Relaxed structures: Ta4BC

In Ta4BC, one Ta atom in 16 was replaced by V, Mo or W. All runs used one cell of 24 atoms, in which the atoms and the lattice relaxed.

V substituting for Ta in Ta4BC (P4/mcc), 1 in 16, relaxed in r2SCAN (doubtful: the cells may differ in a second way, such as a distortion that only some of them made, so their differences needn't come from the stated change):
24
Lattice="4.9276 -0.006 -5.6439 -4.9276 -5.6375 -0.006 -4.9276 -0.006 -5.6439" pbc="T T T"
Ta -2.467 -1.877 -10.323
Ta -2.502 -4.662 -9.439
Ta 0 -1.008 -9.365
C -3.684 -2.84 -8.492
C -1.267 -2.826 -8.46
Ta -4.928 -4.646 -7.584
Ta -2.459 -0.972 -7.518
Ta -2.463 -3.776 -6.62
Ta 0 -1.954 -6.601
Ta -4.928 -1.921 -6.64
B -8.799 -5.616 -5.635
B -1.056 -5.616 -5.635
B -1.098 -0.009 -5.646
B 1.098 -0.009 -5.646
Ta -2.46 -1.871 -4.679
Ta -4.928 -3.735 -4.642
V 0 -3.74 -4.636
Ta -2.425 -4.656 -3.795
Ta 0 -1.023 -3.737
C -3.661 -2.82 -2.817
C -1.243 -2.834 -2.848
Ta -4.928 -4.646 -1.919
Ta -2.469 -0.966 -1.874
Ta -2.465 -3.77 -0.976

V substituting for Ta in Ta4BC (P4/mcc), 1 in 16, relaxed in PBEsol (doubtful: the cells may differ in a second way, such as a distortion that only some of them made, so their differences needn't come from the stated change):
24
Lattice="4.9079 -0.0044 -5.6088 -4.9079 -5.6037 -0.0044 -4.9079 -0.0044 -5.6088" pbc="T T T"
Ta -2.457 -1.862 -10.252
Ta -2.492 -4.627 -9.38
Ta 0 -1.003 -9.307
C -3.676 -2.822 -8.442
C -1.262 -2.806 -8.407
Ta -4.908 -4.615 -7.533
Ta -2.45 -0.971 -7.469
Ta -2.453 -3.753 -6.584
Ta -4.908 -1.907 -6.603
Ta 0 -1.938 -6.563
B -8.761 -5.579 -5.597
B -1.055 -5.579 -5.597
B -1.105 -0.006 -5.611
B 1.105 -0.006 -5.611
Ta -4.908 -3.713 -4.609
V 0 -3.717 -4.6
Ta -2.451 -1.857 -4.643
Ta -2.416 -4.622 -3.771
Ta 0 -1.018 -3.716
C -3.646 -2.802 -2.798
C -1.232 -2.818 -2.833
Ta -4.908 -4.614 -1.905
Ta -2.458 -0.966 -1.86
Ta -2.455 -3.748 -0.975

Mo substituting for Ta in Ta4BC (P4/mcc), 1 in 16, relaxed in r2SCAN (doubtful: the cells may differ in a second way, such as a distortion that only some of them made, so their differences needn't come from the stated change):
24
Lattice="4.9528 -0.0024 -5.6472 -4.9528 -5.6428 -0.0024 -4.9528 -0.0024 -5.6472" pbc="T T T"
Ta -2.471 -1.869 -10.326
Ta -2.493 -4.663 -9.439
Ta 0 -1.009 -9.376
C -3.682 -2.826 -8.477
C -1.253 -2.822 -8.464
Ta -4.953 -4.647 -7.573
Ta -2.469 -0.968 -7.523
Ta -2.483 -3.775 -6.631
Ta -4.953 -1.912 -6.647
Ta 0 -1.936 -6.622
B -1.109 -0.006 -5.65
B 1.109 -0.006 -5.65
B -8.806 -5.635 -5.643
B -1.1 -5.635 -5.643
Ta -2.482 -1.866 -4.679
Ta -4.953 -3.739 -4.645
Mo 0 -3.747 -4.633
Ta -2.459 -4.661 -3.791
Ta 0 -1.02 -3.739
C -3.7 -2.819 -2.817
C -1.271 -2.823 -2.83
Ta -4.953 -4.651 -1.907
Ta -2.484 -0.966 -1.876
Ta -2.47 -3.773 -0.984

Mo substituting for Ta in Ta4BC (P4/mcc), 1 in 16, relaxed in PBEsol (doubtful: the cells may differ in a second way, such as a distortion that only some of them made, so their differences needn't come from the stated change):
24
Lattice="4.9342 -0.0007 -5.6111 -4.9342 -5.608 -0.0007 -4.9342 -0.0007 -5.6111" pbc="T T T"
Ta -2.462 -1.855 -10.251
Ta -2.483 -4.624 -9.375
Ta 0 -1 -9.32
C -3.679 -2.808 -8.426
C -1.246 -2.802 -8.409
Ta -4.934 -4.615 -7.518
Ta -2.461 -0.969 -7.475
Ta -2.473 -3.748 -6.595
Ta -4.934 -1.894 -6.607
Ta 0 -1.916 -6.58
B -8.754 -5.597 -5.604
B -1.114 -5.597 -5.604
B -1.13 -0.004 -5.614
B 1.13 -0.004 -5.614
Ta -4.934 -3.718 -4.612
Mo 0 -3.728 -4.601
Ta -2.472 -1.855 -4.639
Ta -2.451 -4.624 -3.764
Ta 0 -1.013 -3.72
C -3.688 -2.801 -2.798
C -1.255 -2.807 -2.815
Ta -4.934 -4.619 -1.889
Ta -2.473 -0.968 -1.863
Ta -2.461 -3.748 -0.984

W substituting for Ta in Ta4BC (P4/mcc), 1 in 16, relaxed in r2SCAN (doubtful: the cells may differ in a second way, such as a distortion that only some of them made, so their differences needn't come from the stated change):
24
Lattice="4.959 0.0017 -5.6454 -4.959 -5.6425 0.0017 -4.959 0.0017 -5.6454" pbc="T T T"
Ta -2.476 -1.864 -10.32
Ta -2.491 -4.658 -9.426
Ta 0 -0.999 -9.373
C -3.699 -2.828 -8.481
C -1.255 -2.813 -8.46
Ta -4.959 -4.643 -7.562
Ta -2.476 -0.965 -7.521
Ta -2.483 -3.767 -6.625
Ta -4.959 -1.906 -6.644
Ta 0 -1.923 -6.623
B -8.813 -5.627 -5.633
B -1.105 -5.627 -5.633
B -1.124 0 -5.647
B 1.124 0 -5.647
Ta -2.483 -1.866 -4.674
Ta -4.959 -3.733 -4.641
W 0 -3.746 -4.634
Ta -2.468 -4.659 -3.78
Ta 0 -1.014 -3.739
C -3.704 -2.815 -2.815
C -1.26 -2.83 -2.836
Ta -4.959 -4.646 -1.901
Ta -2.483 -0.967 -1.875
Ta -2.476 -3.769 -0.979

W substituting for Ta in Ta4BC (P4/mcc), 1 in 16, relaxed in PBEsol (doubtful: the cells may differ in a second way, such as a distortion that only some of them made, so their differences needn't come from the stated change):
24
Lattice="4.9369 0.0028 -5.6109 -4.9369 -5.609 0.0028 -4.9369 0.0028 -5.6109" pbc="T T T"
Ta -2.466 -1.853 -10.247
Ta -2.478 -4.621 -9.365
Ta 0 -0.991 -9.321
C -3.691 -2.811 -8.43
C -1.246 -2.795 -8.408
Ta -4.937 -4.614 -7.508
Ta -2.467 -0.967 -7.475
Ta -2.471 -3.742 -6.592
Ta -4.937 -1.889 -6.605
Ta 0 -1.903 -6.583
B -8.749 -5.593 -5.597
B -1.124 -5.593 -5.597
B -1.146 0.002 -5.613
B 1.146 0.002 -5.613
Ta -4.937 -3.715 -4.612
W 0 -3.729 -4.604
Ta -2.471 -1.855 -4.636
Ta -2.459 -4.624 -3.754
Ta 0 -1.006 -3.722
C -3.691 -2.798 -2.797
C -1.246 -2.814 -2.819
Ta -4.937 -4.616 -1.883
Ta -2.47 -0.97 -1.864
Ta -2.466 -3.745 -0.981
